Relaxed structures: Zn4Se3Te

One point defect at a time was put into Zn4Se3Te: Zn-on-Te antisite; Se-on-Te antisite; Te interstitial. The perfect cell has 32 atoms. Its lattice was held, and the atoms relaxed.

Zn4Se3Te (I-42m), relaxed in r2SCAN (VASP):
{"group": "I-42m", "cell": {"a": 5.779, "c": 11.551}, "sites": [["Se", "2b", 0, 0, 0.5], ["Se", "4d", 0, 0.5, 0.25], ["Te", "2a", 0, 0, 0], ["Zn", "8i", 0.2383, 0.2383, 0.6295]]}

A neutral Zn-on-Te antisite in Zn4Se3Te (I-42m), 32-atom cell, spin-polarized, relaxed in r2SCAN (VASP):
{"group": "I-4m2", "cell": {"a": 8.173, "c": 23.101}, "sites": [["Se", "4e", 0, 0, 0.2511], ["Se", "4f", 0, 0.5, 0.5006], ["Se", "16j", 0.248, 0.2486, 0.8758], ["Te", "2b", 0, 0, 0.5], ["Te", "2c", 0, 0.5, 0.25], ["Te", "2d", 0, 0.5, 0.75], ["Zn", "2a", 0, 0, 0], ["Zn", "8i", 0, 0.2372, 0.8143], ["Zn", "8i", 0, 0.2402, 0.3158], ["Zn", "8i", 0, 0.2572, 0.0627], ["Zn", "8i", 0, 0.261, 0.5651]]}

A neutral Zn-on-Te antisite in Zn4Se3Te (I-42m), 32-atom cell, spin-polarized, relaxed in PBEsol (GPAW) (doubtful):
{"group": "I-4m2", "cell": {"a": 8.117, "c": 22.923}, "sites": [["Se", "4e", 0, 0, 0.2515], ["Se", "4f", 0, 0.5, 0.5026], ["Se", "16j", 0.2456, 0.2478, 0.1237], ["Te", "2b", 0, 0, 0.5], ["Te", "2c", 0, 0.5, 0.25], ["Te", "2d", 0, 0.5, 0.75], ["Zn", "2a", 0, 0, 0], ["Zn", "8i", 0, 0.2369, 0.8145], ["Zn", "8i", 0, 0.2412, 0.3161], ["Zn", "8i", 0, 0.2591, 0.5661], ["Zn", "8i", 0, 0.2595, 0.0596]]}

A neutral Se-on-Te antisite in Zn4Se3Te (I-42m), 32-atom cell, relaxed in r2SCAN (VASP):
{"group": "I-4m2", "cell": {"a": 8.173, "c": 23.101}, "sites": [["Se", "2a", 0, 0, 0], ["Se", "4e", 0, 0, 0.2522], ["Se", "4f", 0, 0.5, 0.0002], ["Se", "16j", 0.2471, 0.2472, 0.1238], ["Te", "2b", 0, 0, 0.5], ["Te", "2c", 0, 0.5, 0.25], ["Te", "2d", 0, 0.5, 0.75], ["Zn", "8i", 0, 0.2367, 0.8141], ["Zn", "8i", 0, 0.2416, 0.3165], ["Zn", "8i", 0, 0.2502, 0.0612], ["Zn", "8i", 0, 0.2626, 0.5649]]}

A neutral Se-on-Te antisite in Zn4Se3Te (I-42m), 32-atom cell, relaxed in PBEsol (GPAW):
{"group": "I-4m2", "cell": {"a": 8.117, "c": 22.923}, "sites": [["Se", "2a", 0, 0, 0], ["Se", "4e", 0, 0, 0.2522], ["Se", "4f", 0, 0.5, 0.0002], ["Se", "16j", 0.2471, 0.2472, 0.1238], ["Te", "2b", 0, 0, 0.5], ["Te", "2c", 0, 0.5, 0.25], ["Te", "2d", 0, 0.5, 0.75], ["Zn", "8i", 0, 0.2369, 0.8141], ["Zn", "8i", 0, 0.2417, 0.3166], ["Zn", "8i", 0, 0.2503, 0.0611], ["Zn", "8i", 0, 0.2623, 0.5649]]}

A neutral Te interstitial in Zn4Se3Te (I-42m), 32-atom cell, relaxed in r2SCAN (VASP):
33
Lattice="5.7795 5.7795 0 -5.7795 5.7795 0 0 5.7795 11.5507" pbc="T T T"
Te 0.012 11.553 0.226
Zn -1.458 4.383 1.18
Zn 1.349 7.255 1.286
Zn -4.218 7.39 1.493
Zn -1.607 10.04 1.52
Se -0.1 3.036 2.672
Se 2.622 5.741 2.717
Se -2.703 5.834 2.663
Se -0.084 8.571 2.753
Zn 1.482 10.098 3.79
Zn 3.908 7.379 3.917
Zn 1.246 4.368 4.241
Zn -1.416 7.175 4.268
Te 0.288 12.156 4.723
Se -0.059 5.795 5.716
Te 2.715 8.782 5.698
Te -2.915 8.73 5.786
Se 0.354 11.141 6.987
Zn 1.212 7.227 7.208
Zn 4.342 10.233 7.181
Zn -1.681 10.105 7.573
Zn 1.573 13.131 7.647
Se -3.127 11.672 8.697
Se -0.068 14.61 8.66
Se -0.093 8.553 8.794
Se 3.096 11.57 8.803
Zn 1.535 10.024 9.925
Zn -1.613 13.171 9.908
Zn -4.398 10.144 10.123
Zn -1.445 7.229 10.29
Te -0.028 11.619 11.208
Se 2.865 8.718 11.491
Se 2.814 14.477 11.497

A neutral Te interstitial in Zn4Se3Te (I-42m), 32-atom cell, relaxed in PBEsol (GPAW):
33
Lattice="5.7398 5.7398 0 -5.7398 5.7398 0 0 5.7398 11.4613" pbc="T T T"
Te 0.014 11.464 0.232
Zn -1.439 4.355 1.163
Zn 1.334 7.221 1.276
Zn -4.2 7.332 1.502
Zn -1.609 9.969 1.507
Se -2.682 5.788 2.644
Se -0.112 3.003 2.666
Se 2.593 5.699 2.693
Se -0.102 8.512 2.739
Zn 1.453 10.037 3.757
Zn 3.869 7.312 3.907
Zn 1.239 4.335 4.208
Zn -1.426 7.125 4.25
Te 0.319 12.122 4.686
Te 2.684 8.737 5.65
Se -0.049 5.763 5.67
Te -2.911 8.667 5.748
Se 0.403 11.005 6.921
Zn 4.317 10.163 7.11
Zn 1.218 7.183 7.153
Zn -1.664 10.045 7.498
Zn 1.544 13.03 7.585
Se -3.102 11.592 8.631
Se -0.083 14.502 8.589
Se -0.085 8.508 8.719
Se 3.09 11.502 8.728
Zn 1.545 9.964 9.834
Zn -1.604 13.075 9.847
Zn -4.378 10.07 10.034
Zn -1.419 7.188 10.217
Te -0.013 11.538 11.114
Se 2.833 8.651 11.408
Se 2.795 14.383 11.405
